Relaxed structures: SrScAgSeTe2

One point defect at a time was put into SrScAgSeTe2: Ag-on-Se antisite; O interstitial. The perfect cell has 36 atoms. Its lattice was held, and the atoms relaxed.

SrScAgSeTe2 (Cmcm), relaxed in r2SCAN (our DFT code):
{"group": "Cmcm", "cell": {"a": 4.299, "b": 14.346, "c": 10.693}, "sites": [["Ag", "4c", 0, 0.475, 0.25], ["Sc", "4a", 0, 0, 0], ["Se", "4c", 0, 0.0796, 0.25], ["Sr", "4c", 0, 0.2583, 0.75], ["Te", "8f", 0, 0.3598, 0.0465]]}

SrScAgSeTe2 (Cmcm), relaxed in PBEsol (our DFT code):
{"group": "Cmcm", "cell": {"a": 4.227, "b": 14.093, "c": 10.509}, "sites": [["Ag", "4c", 0, 0.4747, 0.25], ["Sc", "4a", 0, 0, 0], ["Se", "4c", 0, 0.0807, 0.25], ["Sr", "4c", 0, 0.2558, 0.75], ["Te", "8f", 0, 0.3574, 0.0456]]}

SrScAgSeTe2 (Cmcm), relaxed in BLYP (SIESTA):
{"group": "Cmcm", "cell": {"a": 4.398, "b": 14.633, "c": 10.944}, "sites": [["Ag", "4c", 0, 0.4758, 0.25], ["Sc", "4a", 0, 0, 0], ["Se", "4c", 0, 0.0819, 0.25], ["Sr", "4c", 0, 0.2582, 0.75], ["Te", "8f", 0, 0.3606, 0.0452]]}

A neutral Ag-on-Se antisite in SrScAgSeTe2 (Cmcm), 36-atom cell, relaxed in r2SCAN (our DFT code):
{"group": "Amm2", "cell": {"a": 10.693, "b": 12.898, "c": 14.346}, "sites": [["Ag", "2a", 0, 0, 0.4562], ["Ag", "2a", 0, 0, 0.8148], ["Ag", "2b", 0.5, 0, 0.8534], ["Ag", "4d", 0, 0.1118, 0.3011], ["Ag", "4e", 0.5, 0.1662, 0.3622], ["Sc", "4c", 0.2658, 0, 0.3275], ["Sc", "8f", 0.2476, 0.1661, 0.8318], ["Se", "2b", 0.5, 0, 0.2512], ["Se", "4d", 0, 0.1802, 0.9027], ["Se", "4e", 0.5, 0.1695, 0.7524], ["Sr", "2a", 0, 0, 0.0616], ["Sr", "2b", 0.5, 0, 0.5931], ["Sr", "4d", 0, 0.1809, 0.5934], ["Sr", "4e", 0.5, 0.168, 0.0876], ["Te", "4c", 0.1997, 0, 0.6921], ["Te", "4c", 0.2984, 0, 0.9721], ["Te", "8f", 0.2045, 0.1653, 0.1933], ["Te", "8f", 0.2908, 0.1629, 0.4718]]}

A neutral Ag-on-Se antisite in SrScAgSeTe2 (Cmcm), 36-atom cell, relaxed in PBEsol (our DFT code):
{"group": "Amm2", "cell": {"a": 10.509, "b": 12.681, "c": 14.093}, "sites": [["Ag", "2a", 0, 0, 0.4582], ["Ag", "2a", 0, 0, 0.8146], ["Ag", "2b", 0.5, 0, 0.8526], ["Ag", "4d", 0, 0.1162, 0.302], ["Ag", "4e", 0.5, 0.1656, 0.3633], ["Sc", "4c", 0.2647, 0, 0.3292], ["Sc", "8f", 0.249, 0.1658, 0.831], ["Se", "2b", 0.5, 0, 0.2516], ["Se", "4d", 0, 0.1817, 0.9022], ["Se", "4e", 0.5, 0.1702, 0.7515], ["Sr", "2a", 0, 0, 0.0636], ["Sr", "2b", 0.5, 0, 0.5906], ["Sr", "4d", 0, 0.1817, 0.5953], ["Sr", "4e", 0.5, 0.1675, 0.0851], ["Te", "4c", 0.1995, 0, 0.6886], ["Te", "4c", 0.2981, 0, 0.9737], ["Te", "8f", 0.206, 0.1638, 0.1913], ["Te", "8f", 0.2892, 0.1636, 0.4746]]}

A neutral Ag-on-Se antisite in SrScAgSeTe2 (Cmcm), 36-atom cell, relaxed in BLYP (SIESTA):
{"group": "Amm2", "cell": {"a": 10.944, "b": 13.194, "c": 14.633}, "sites": [["Ag", "2a", 0, 0, 0.4593], ["Ag", "2a", 0, 0, 0.8161], ["Ag", "2b", 0.5, 0, 0.8529], ["Ag", "4d", 0, 0.1083, 0.3014], ["Ag", "4e", 0.5, 0.1678, 0.3606], ["Sc", "4c", 0.2673, 0, 0.3254], ["Sc", "8f", 0.2464, 0.166, 0.8328], ["Se", "2b", 0.5, 0, 0.2479], ["Se", "4d", 0, 0.1804, 0.9052], ["Se", "4e", 0.5, 0.1687, 0.7495], ["Sr", "2a", 0, 0, 0.0603], ["Sr", "2b", 0.5, 0, 0.5922], ["Sr", "4d", 0, 0.1804, 0.5954], ["Sr", "4e", 0.5, 0.169, 0.0871], ["Te", "4c", 0.2018, 0, 0.6944], ["Te", "4c", 0.2973, 0, 0.9724], ["Te", "8f", 0.2058, 0.1681, 0.1941], ["Te", "8f", 0.2898, 0.1616, 0.4702]]}

A neutral O interstitial in SrScAgSeTe2 (Cmcm), 36-atom cell, relaxed in r2SCAN (our DFT code):
37
Lattice="6.4491 7.1732 0 -6.4491 7.1732 0 0 0 10.693" pbc="T T T"
Sc -2.136 7.286 0.172
Sc 2.097 7.294 0.154
Te -0.015 5.247 0.518
Te -4.317 5.268 0.565
Te 4.277 5.288 0.584
Sr 2.177 3.546 2.643
Se -2.135 8.397 2.559
Sr -2.211 3.526 2.681
Ag 4.294 6.985 2.739
Se 2.066 8.381 2.659
Sr -0.028 10.744 2.689
Se 0.001 1.31 2.786
Ag -0.06 6.81 2.785
Ag -4.305 6.943 2.754
Te 0.032 5.01 4.836
Te -4.455 5.292 4.927
Te 4.254 5.268 4.867
Sc -0.155 0.284 5.394
Sc 2.062 7.091 5.497
Sc -2.082 6.85 5.575
Te -0.261 9.176 5.844
Te -3.702 9.261 5.889
Te 3.916 9.252 5.87
O 0.738 1.765 6.259
Sr -0.002 3.47 7.877
Se -2.057 5.866 8.032
Se 2.07 6.042 8.023
Ag 4.209 7.583 8.038
Ag -0.048 7.593 8.061
Sr 2.066 10.953 8.088
Se 0.003 13.366 8.116
Ag -4.073 7.46 8.18
Sr -2.12 11.092 8.205
Te 4.273 9.247 10.223
Te -4.334 9.267 10.181
Te -0.015 9.275 10.202
Sc -0.022 0.081 10.674

A neutral O interstitial in SrScAgSeTe2 (Cmcm), 36-atom cell, relaxed in PBEsol (our DFT code):
37
Lattice="6.3407 7.0466 0 -6.3407 7.0466 0 0 0 10.509" pbc="T T T"
Sc -0.013 0.11 0.043
Sc -2.096 7.104 0.138
Sc 2.061 7.104 0.052
Te -4.259 5.125 0.545
Te -0.018 5.07 0.493
Te 4.224 5.158 0.579
Sr 2.156 3.486 2.613
Se -2.088 8.194 2.563
Se 0.001 1.291 2.693
Sr -2.182 3.484 2.655
Ag -0.035 6.629 2.721
Ag -4.254 6.792 2.706
Ag 4.222 6.855 2.7
Se 2.021 8.218 2.657
Sr -0.032 10.564 2.653
Te 0.049 4.883 4.785
Te 4.175 5.152 4.804
Te -4.382 5.143 4.85
Sc -0.137 0.266 5.326
Sc 2.023 7.025 5.296
Sc -2.04 6.749 5.405
Te -0.295 9.089 5.74
Te -3.643 9.128 5.79
Te 3.844 9.141 5.768
O 0.647 1.83 6.114
Sr -0.01 3.414 7.804
Se -2.011 5.767 7.903
Se 2.035 5.95 7.926
Ag -0.044 7.486 7.895
Ag 4.147 7.461 7.894
Ag -3.972 7.372 8.012
Sr 2.024 10.75 7.961
Se 0.03 13.159 7.956
Sr -2.074 10.902 8.075
Te -4.23 9.124 10.038
Te -0.019 9.116 10.059
Te 4.174 9.107 10.069
